Relaxed structures: Co2Al3

The amount of Fe in Co2Al3 was varied, by putting it in place of one Co atom in cells of 30, 15 and 10 atoms. In each cell the atoms and the lattice relaxed.

Co2Al3 (C2/m), relaxed in SCAN (GPAW):
{"group": "C2/m", "cell": {"a": 8.537, "b": 2.732, "c": 6.421, "beta": 120.37}, "sites": [["Al", "2a", 0, 0, 0], ["Al", "4i", 0.1635, 0, 0.7078], ["Co", "4i", 0.0845, 0.5, 0.3506]]}

Fe substituting for Co in Co2Al3 (C2/m), 8.33% Fe, relaxed in PBEsol (VASP):
30
Lattice="-1.079 4.1066 -5.5354 -1.079 -4.1066 -5.5354 -8.5771 0 0.1409" pbc="T T T"
Al -4.491 0 -9.406
Co -2.545 -1.367 -9.124
Co -2.545 1.367 -9.124
Co -6.833 0 -9.034
Co -4.975 -1.359 -7.422
Co -4.975 1.359 -7.422
Co -9.26 0 -7.343
Al -3.04 -2.743 -7.136
Al -7.318 -1.373 -7.062
Al -3.032 0 -7.136
Al -7.318 1.373 -7.062
Al -3.04 2.743 -7.136
Al -5.377 -2.744 -5.469
Al -1.079 -1.368 -5.535
Al -5.364 0 -5.47
Al -1.079 1.368 -5.535
Al -5.377 2.744 -5.469
Al -3.409 -1.368 -3.862
Al -3.409 1.368 -3.862
Al -7.697 -2.739 -3.791
Al -7.699 0 -3.794
Al -7.697 2.739 -3.791
Co -1.464 0 -3.589
Co -5.755 -1.362 -3.517
Co -5.755 1.362 -3.517
Fe -3.915 0 -1.881
Co -8.191 -1.374 -1.809
Co -8.191 1.374 -1.809
Al -6.255 0 -1.518
Al -8.576 0 0.14

Fe substituting for Co in Co2Al3 (C2/m), 16.7% Fe, relaxed in PBEsol (VASP):
15
Lattice="4.2918 -4.1067 -0.0761 4.2918 4.1067 -0.0761 -3.2193 0 5.6077" pbc="T T T"
Al 6.25 0 1.515
Al 1.963 -1.367 1.602
Al 1.963 1.367 1.602
Co 3.908 -2.746 1.871
Co 3.909 0 1.886
Co 3.908 2.746 1.871
Co 1.462 -2.742 3.575
Fe 1.451 0 3.579
Co 1.462 2.742 3.575
Al 3.407 -1.367 3.862
Al -0.893 0 3.946
Al 3.407 1.367 3.862
Al 1.065 -1.362 5.528
Al 1.065 1.362 5.528
Al -3.215 0 5.602

Fe substituting for Co in Co2Al3 (C2/m), 25% Fe, relaxed in PBEsol (VASP):
10
Lattice="-4.2967 1.3693 0.0889 0.0016 5.4822 0.0018 -1.0582 -1.3727 -5.5098" pbc="T T T"
Al -3.389 1.373 -3.837
Al -3.393 4.108 -3.839
Co -1.446 -0.011 -3.574
Co -1.439 2.748 -3.543
Co -3.898 2.739 -1.865
Fe -3.917 5.482 -1.865
Al -1.954 1.359 -1.578
Al -1.966 4.119 -1.562
Al -0.01 2.749 -0.005
Al 0 5.474 -0.007

Fe substituting for Co in Co2Al3 (C2/m), 25% Fe, relaxed in SCAN (GPAW):
10
Lattice="-4.2822 1.3705 0.0903 0.0016 5.487 0.0011 -1.0516 -1.3732 -5.4685" pbc="T T T"
Al -3.384 1.375 -3.824
Al -3.385 4.11 -3.828
Co -1.451 -0.008 -3.541
Co -1.441 2.748 -3.51
Co -3.874 2.741 -1.854
Fe -3.889 5.487 -1.852
Al -1.939 1.362 -1.548
Al -1.951 4.122 -1.535
Al -0.012 2.751 -0.007
Al -0.002 5.479 -0.007
